Ca2Cu3PdGe2P2 (C2)

Ca2Cu3PdGe2P2 was modelled from CaRh2GeP (I4mm) by replacing 25% of the Rh by Pd in an ordered pattern, then replacing Rh by Cu.

r2SCAN: meta-GGA DFT (VASP), gave the structure
PBEsol: plane-wave DFT (VASP), relaxed for itself
PET-OMat-S: machine-learned potential, relaxed for itself

Computing times, on virtual CPUs of a shared Intel Xeon server
Method | k-points | One run
r2SCAN (VASP) | 7×6×7 | not given
r2SCAN (GPAW) | 7×6×7 | 9.4 min on 8 CPUs
PBEsol (VASP) | 7×6×7 | not given
PET-OMat-S | n/a | under 1 s on 1 CPU
One run is the wall time to compute the 10-atom cell from scratch, at fixed geometry with those k-points, plus any analysis of its bands, orbitals and charges, which differs between methods.

The formation energy's elemental references include orthorhombic P. The density of states is a broadened average over interpolated bands, and can be 20% or more from the value at the Fermi level itself.

data_Ca2Cu3PdGe2P2
_symmetry_space_group_name_H-M 'C2'
_symmetry_Int_Tables_number 5
_cell_length_a 5.74
_cell_length_b 10.089
_cell_length_c 5.751
_cell_angle_alpha 90
_cell_angle_beta 90.45
_cell_angle_gamma 90
loop_
_atom_site_label
_atom_site_fract_x
_atom_site_fract_y
_atom_site_fract_z
P1 0.2548 0.1338 0.7436
Ca1 0.2512 0.2491 0.2471
Ge1 0.2475 0.369 0.7436
Pd1 0 0.0073 0
Cu1 0 0.5072 0.5
Cu2 0 0.5041 0
Cu3 0 0.0064 0.5

At 0 K, PET-OMat-S finds no imaginary vibration in a supercell of 80 atoms.

Property | Method and value
Formation energy (eV/atom) | r2SCAN gives −0.630, PBEsol gives −0.618, PET-OMat-S gives −0.572
Volume per atom (Å³) | r2SCAN gives 16.65, PBEsol gives 16.29, PET-OMat-S gives 16.96
Bulk modulus (GPa) | PET-OMat-S gives 88
Density of states at E_F (states/eV per atom) | r2SCAN gives 0.26, PBEsol gives 0.27

It has no band gap in r2SCAN.